Relaxed structures: AlP

In AlP, a fraction x of the P atoms was replaced by As. Every composition used one cell of 12 atoms with 6 of these sites, and the atoms and the lattice relaxed.

AlAs (I-4m2), relaxed in PBEsol (VASP):
{"group": "I-4m2", "cell": {"a": 4.017, "c": 5.68}, "sites": [["Al", "2b", 0, 0, 0.5], ["As", "2d", 0, 0.5, 0.75]]}
